Computed properties of NaLiNbSe2 (P3m1)

This crystal was modelled from NaLiVO2 (P3m1; itself made from Li2VO2 by substitution) by replacing V by Nb, then replacing O by Se.

Structure relaxed by PBE+D3(BJ) in the program VASP.

Computing times, on virtual CPUs of a shared server
Method | k-points | One run
PBE+D3(BJ) (VASP) | 12×12×4 | 85 s on 1 CPU
revTPSS (VASP) | 12×12×4 | 5.2 min on 1 CPU
One run is the wall time to compute the 5-atom cell from scratch, at fixed geometry with those k-points, plus any analysis of its bands, orbitals and charges, which differs between methods.

A machine-learned potential finds that this structure, once disturbed, distorts and gains at least 97 meV per atom. The density of states is a broadened average over interpolated bands, and can be 20% or more from the value at the Fermi level itself.

data_NaLiNbSe2
_symmetry_space_group_name_H-M 'P3m1'
_symmetry_Int_Tables_number 156
_cell_length_a 3.487
_cell_length_b 3.487
_cell_length_c 9.856
_cell_angle_alpha 90
_cell_angle_beta 90
_cell_angle_gamma 120
loop_
_atom_site_label
_atom_site_fract_x
_atom_site_fract_y
_atom_site_fract_z
Li1 0.6667 0.3333 0.8407
Se1 0.3333 0.6667 0.686
Se2 0.6667 0.3333 0.3413
Na1 0.3333 0.6667 0.1203
Nb1 0 0 0.5117

At 0 K, PBE+D3(BJ) finds no imaginary vibration at the zone centre.

Property | PBE+D3(BJ)
Formation energy (eV/atom) | −0.700
Volume per atom (Å³) | 20.76
Density of states at E_F (states/eV per atom) | 0.40
Highest phonon at Γ (cm⁻¹) | 280

It has no band gap in PBE+D3(BJ), and the states at the Fermi level are mainly Nb d.